Computed properties of K2Zn2STeSe (Cm)

This crystal was derived from K2Cd2STe2 (C2/m) by replacing 50% of the Te by Se in an ordered pattern, then replacing Cd by Zn.

How was it computed?
PBEsol: plane-wave DFT (VASP), gave the structure
HSE06: hybrid DFT (VASP), at the PBEsol geometry
MACE-MPA-0: machine-learned potential, relaxed for itself
r2SCAN: meta-GGA DFT (GPAW), at the PBEsol geometry

Computing times, on virtual CPUs of a shared Intel Xeon server
Method | k-points | One run
PBEsol (VASP) | 6×6×6 | not given
r2SCAN (GPAW) | 6×6×6 | 19 min on 8 CPUs
PBEsol0 (VASP) | 3×3×3 | not given
HSE06 (VASP) | 3×3×3 | not given
MACE-MPA-0 | n/a | under 1 s on 1 CPU
One run is the wall time to compute the 7-atom cell from scratch, at fixed geometry with those k-points, plus any analysis of its bands, orbitals and charges, which differs between methods.

Spin-orbit coupling is left out of the properties listed below, though the crystal holds Te. The formation energy's elemental references include the S8 molecule.

Where are the atoms?
The crystal is monoclinic (Cm). Its primitive cell in fractional coordinates:
a, b, c = 4.176, 7.041, 7.518 Å; α, β, γ = 66.69°, 106.12°, 107.25°
S 0.0002 0.0053 0.9951
K 0.5583 0.8053 0.3113
K 0.4373 0.202 0.6727
Zn 0.817 0.6881 0.9459
Zn 0.1911 0.2989 0.0834
Se 0.8075 0.362 0.253
Te 0.1885 0.6383 0.7387

What is known of its stability?
At 0 K, MACE-MPA-0 finds no imaginary vibration in a supercell of 14 atoms.

What does the calculation predict?
Property | Method and value
Band gap (eV) | PBEsol gives 1.60, HSE06 gives 2.67, r2SCAN gives 2.15
Formation energy (eV/atom) | PBEsol gives −0.853, MACE-MPA-0 gives −0.903
Volume per atom (Å³) | PBEsol gives 27.23, MACE-MPA-0 gives 29.08
Bulk modulus (GPa) | MACE-MPA-0 gives 21
Harmonic-mean electron mass (m_e) | PBEsol gives 0.218

In PBEsol the gap is direct; the valence edge is mainly Te p and S p.